Relaxed structures: NbGe2

In NbGe2, one Nb atom in 9 was replaced by Ti or W. All runs used one cell of 27 atoms, in which the atoms and the lattice relaxed.

NbGe2 (P6422), relaxed in r2SCAN+SOC:
{"group": "P6_422", "cell": {"a": 4.979, "c": 6.777}, "sites": [["Ge", "6i", 0.1633, 0.3267, 0], ["Nb", "3c", 0, 0.5, "1/3"]]}

NbGe2 (P6422), relaxed in HSE06:
{"group": "P6_422", "cell": {"a": 4.958, "c": 6.752}, "sites": [["Ge", "6i", 0.1632, 0.3264, 0], ["Nb", "3c", 0, 0.5, "1/3"]]}

NbGe2 (P6422), relaxed in HSE12:
{"group": "P6_422", "cell": {"a": 4.949, "c": 6.736}, "sites": [["Ge", "6i", 0.1629, 0.3257, 0], ["Nb", "3c", 0, 0.5, "1/3"]]}

Ti substituting for Nb in NbGe2 (P6422), 1 in 9, relaxed in r2SCAN:
27
Lattice="-4.9692 0 6.7747 2.4854 -4.3088 6.7753 2.4854 4.3088 6.7753" pbc="T T T"
Ge 1.215 -0.702 4.512
Ge -1.237 0.703 4.532
Nb 1.239 2.155 4.51
Ge 0 -1.4 6.778
Ti -2.484 -0.005 6.775
Nb 2.478 0.001 6.778
Ge -0.005 1.401 6.775
Nb 1.247 -2.153 9.041
Ge -1.236 -0.708 9.02
Ge -3.732 0.703 9.017
Ge 1.216 0.711 9.038
Nb -1.254 2.148 9.033
Ge 1.271 3.607 9.038
Nb -1.229 -2.161 11.292
Ge 1.219 -0.701 11.291
Ge -1.217 0.699 11.289
Ge 3.756 0.711 11.287
Nb 1.234 2.161 11.302
Ge -1.247 3.601 11.305
Ge -2.478 -2.908 13.55
Nb 2.494 0.001 13.548
Ge -2.483 2.909 13.547
Ge 0.001 -1.398 13.55
Ge 0.001 1.397 13.55
Ge -1.217 -0.701 15.809
Ge 1.219 0.699 15.811
Nb -1.232 2.161 15.799

Ti substituting for Nb in NbGe2 (P6422), 1 in 9, relaxed in PBEsol:
27
Lattice="-4.93 0 6.7555 2.4659 -4.2756 6.7561 2.4659 4.2756 6.7561" pbc="T T T"
Ge 1.209 -0.699 4.499
Ge -1.231 0.7 4.52
Nb 1.23 2.138 4.498
Ge -0.002 -1.395 6.758
Ti -2.465 -0.004 6.756
Nb 2.459 0.001 6.758
Ge -0.006 1.395 6.757
Nb 1.237 -2.137 9.014
Ge -1.231 -0.704 8.993
Ge -3.699 0.7 8.991
Ge 1.211 0.706 9.012
Nb -1.242 2.133 9.008
Ge 1.257 3.577 9.013
Nb -1.221 -2.143 11.259
Ge 1.213 -0.699 11.259
Ge -1.211 0.696 11.257
Ge 3.722 0.706 11.256
Nb 1.226 2.143 11.268
Ge -1.233 3.572 11.275
Ge -2.457 -2.88 13.511
Ge 0.001 -1.395 13.512
Nb 2.473 0.001 13.51
Ge 0.001 1.394 13.512
Ge -2.462 2.881 13.51
Ge -1.211 -0.699 15.765
Ge 1.213 0.696 15.767
Nb -1.224 2.143 15.755

Ti substituting for Nb in NbGe2 (P6422), 1 in 9, relaxed in HSE06:
27
Lattice="-4.9488 0 6.7491 2.4754 -4.2907 6.7499 2.4754 4.2907 6.7499" pbc="T T T"
Ge 1.209 -0.699 4.494
Ge -1.232 0.7 4.516
Nb 1.233 2.147 4.491
Ti -2.474 -0.006 6.749
Ge -0.004 1.394 6.75
Ge 2.474 2.896 6.747
Ge 0.002 -1.394 6.752
Nb 2.467 0.001 6.753
Nb 1.243 -2.144 9.009
Ge -1.23 -0.705 8.986
Ge -3.716 0.7 8.983
Ge 1.21 0.708 9.006
Nb -1.251 2.137 8.998
Ge 1.267 3.592 9.005
Ge 1.214 -0.697 11.25
Ge -1.211 0.695 11.247
Ge 3.742 0.708 11.244
Nb -1.221 -2.153 11.25
Nb 1.228 2.153 11.262
Ge -1.243 3.585 11.262
Ge -2.469 -2.896 13.499
Ge 0.001 -1.389 13.499
Nb 2.485 0.001 13.496
Ge 0.001 1.388 13.499
Ge -1.211 -0.697 15.749
Nb -1.225 2.153 15.737
Ge 1.214 0.695 15.752

Ti substituting for Nb in NbGe2 (P6422), 1 in 9, relaxed in HSE12:
27
Lattice="-4.9399 0 6.7333 2.4709 -4.2827 6.734 2.4709 4.2827 6.734" pbc="T T T"
Ge 1.205 -0.697 4.483
Ge -1.229 0.698 4.506
Nb 1.23 2.143 4.48
Ge 0.002 -1.389 6.736
Ti -2.47 -0.007 6.734
Nb 2.462 0.001 6.738
Ge -0.004 1.389 6.734
Ge 2.469 2.893 6.731
Nb 1.242 -2.139 8.988
Ge -1.226 -0.703 8.965
Ge -3.711 0.698 8.961
Ge 1.205 0.706 8.985
Nb -1.25 2.133 8.977
Ge 1.267 3.586 8.984
Nb -1.218 -2.15 11.224
Ge 1.21 -0.694 11.223
Ge -1.208 0.692 11.22
Ge 3.737 0.706 11.217
Nb 1.224 2.149 11.236
Ge -1.243 3.58 11.236
Ge -2.464 -2.893 13.467
Ge 0.001 -1.384 13.468
Nb 2.481 0.001 13.464
Ge 0.001 1.382 13.468
Ge -1.207 -0.694 15.712
Ge 1.21 0.692 15.715
Nb -1.222 2.149 15.699

W substituting for Nb in NbGe2 (P6422), 1 in 9, relaxed in r2SCAN:
27
Lattice="-4.9592 0 6.7597 2.4793 -4.306 6.7596 2.4793 4.306 6.7596" pbc="T T T"
Ge 1.22 -0.698 4.505
Ge -1.215 0.697 4.523
Nb 1.242 2.145 4.519
Ge -0.008 -1.406 6.751
W -2.48 -0.001 6.76
Ge -0.011 1.406 6.769
Nb 1.237 -2.161 9
Ge -1.217 -0.689 8.991
Ge -3.744 0.697 8.996
Ge 1.218 0.697 9.011
Nb -1.223 2.168 9.026
Ge 1.259 3.608 9.014
Nb -1.257 -2.138 11.253
Ge 1.21 -0.71 11.265
Ge -1.214 0.704 11.268
Ge 3.741 0.697 11.268
Nb 1.253 2.147 11.253
Ge -1.263 3.617 11.287
Ge -2.469 -2.9 13.51
Ge 0 -1.435 13.519
Nb -2.477 0 13.52
Nb 2.476 0 13.519
Ge 0 1.437 13.519
Ge -2.472 2.9 13.528
Ge -1.211 -0.71 15.774
Ge 1.214 0.704 15.77
Nb -1.253 2.147 15.786

W substituting for Nb in NbGe2 (P6422), 1 in 9, relaxed in PBEsol:
27
Lattice="-4.924 0 6.7426 2.4616 -4.2732 6.7424 2.4616 4.2732 6.7424" pbc="T T T"
Ge 1.215 -0.697 4.494
Ge -1.211 0.695 4.51
Nb 1.233 2.13 4.506
Ge -0.006 -1.401 6.735
W -2.462 0 6.743
Ge -0.009 1.4 6.75
Nb 1.229 -2.143 8.979
Ge -1.211 -0.689 8.972
Ge -3.714 0.695 8.976
Ge 1.214 0.696 8.989
Nb -1.218 2.147 9.001
Ge 1.246 3.576 8.991
Nb -1.244 -2.126 11.227
Ge 1.207 -0.706 11.236
Ge -1.211 0.701 11.239
Ge 3.709 0.696 11.238
Nb 1.24 2.133 11.227
Ge -1.251 3.584 11.256
Ge -2.454 -2.873 13.477
Ge 0 -1.423 13.485
Nb -2.46 0 13.485
Nb 2.459 0 13.485
Ge 0 1.425 13.485
Ge -2.456 2.872 13.492
Ge -1.208 -0.706 15.734
Ge 1.21 0.701 15.731
Nb -1.241 2.133 15.743

W substituting for Nb in NbGe2 (P6422), 1 in 9, relaxed in r2SCAN+SOC:
27
Lattice="-4.9586 0 6.76 2.4792 -4.3062 6.7599 2.4792 4.3062 6.7599" pbc="T T T"
Ge 1.22 -0.698 4.506
Ge -1.215 0.697 4.523
Nb 1.241 2.145 4.519
Ge -0.008 -1.407 6.752
W -2.479 -0.002 6.76
Ge -0.011 1.406 6.769
Nb 1.238 -2.161 9
Ge -1.217 -0.689 8.992
Ge -3.744 0.697 8.997
Ge 1.218 0.698 9.012
Nb -1.223 2.167 9.027
Ge 1.259 3.608 9.014
Nb -1.256 -2.139 11.253
Ge 1.21 -0.71 11.265
Ge -1.214 0.703 11.268
Ge 3.74 0.698 11.268
Nb 1.252 2.147 11.254
Ge -1.263 3.617 11.288
Ge -2.468 -2.9 13.51
Ge 0 -1.434 13.52
Nb -2.477 0 13.521
Nb 2.476 0 13.519
Ge 0 1.436 13.52
Ge -2.472 2.9 13.528
Ge -1.21 -0.71 15.775
Ge 1.214 0.703 15.771
Nb -1.253 2.147 15.786

W substituting for Nb in NbGe2 (P6422), 1 in 9, relaxed in HSE06:
27
Lattice="-4.9383 0 6.7368 2.4687 -4.2886 6.7364 2.4687 4.2886 6.7364" pbc="T T T"
Ge 1.217 -0.694 4.49
Ge -1.207 0.694 4.506
Nb 1.235 2.135 4.507
Ge -0.008 -1.401 6.727
W -2.469 -0.004 6.737
Ge -0.012 1.4 6.747
Nb 1.233 -2.154 8.966
Ge -1.208 -0.685 8.963
Ge -3.731 0.694 8.967
Ge 1.213 0.693 8.979
Nb -1.213 2.163 8.997
Ge 1.252 3.595 8.983
Nb -1.257 -2.125 11.213
Ge 1.203 -0.709 11.225
Ge -1.209 0.701 11.229
Ge 3.724 0.693 11.23
Nb 1.253 2.135 11.21
Ge -1.262 3.603 11.247
Ge -2.457 -2.889 13.462
Ge -0.001 -1.428 13.473
Nb -2.464 0.001 13.474
Nb 2.463 0.001 13.472
Ge -0.001 1.433 13.473
Ge -2.462 2.888 13.483
Ge -1.204 -0.709 15.721
Ge 1.207 0.701 15.717
Nb -1.254 2.135 15.736

W substituting for Nb in NbGe2 (P6422), 1 in 9, relaxed in HSE12:
27
Lattice="-4.9285 0 6.7219 2.4636 -4.2812 6.7214 2.4636 4.2812 6.7214" pbc="T T T"
Ge 1.214 -0.69 4.481
Ge -1.203 0.692 4.495
Nb 1.232 2.13 4.499
Ge -0.009 -1.397 6.711
W -2.464 -0.006 6.722
Ge -0.014 1.395 6.733
Nb 1.231 -2.151 8.944
Ge -1.203 -0.682 8.943
Ge -3.726 0.692 8.948
Ge 1.209 0.69 8.958
Nb -1.208 2.161 8.978
Ge 1.25 3.591 8.962
Nb -1.257 -2.12 11.187
Ge 1.198 -0.708 11.2
Ge -1.204 0.698 11.203
Ge 3.718 0.69 11.206
Nb 1.254 2.13 11.183
Ge -1.262 3.599 11.222
Ge -2.451 -2.886 13.432
Ge -0.001 -1.425 13.443
Nb -2.458 0.003 13.445
Nb 2.456 0.003 13.441
Ge -0.001 1.431 13.443
Ge -2.456 2.884 13.453
Ge -1.199 -0.708 15.686
Ge 1.203 0.698 15.683
Nb -1.255 2.13 15.703
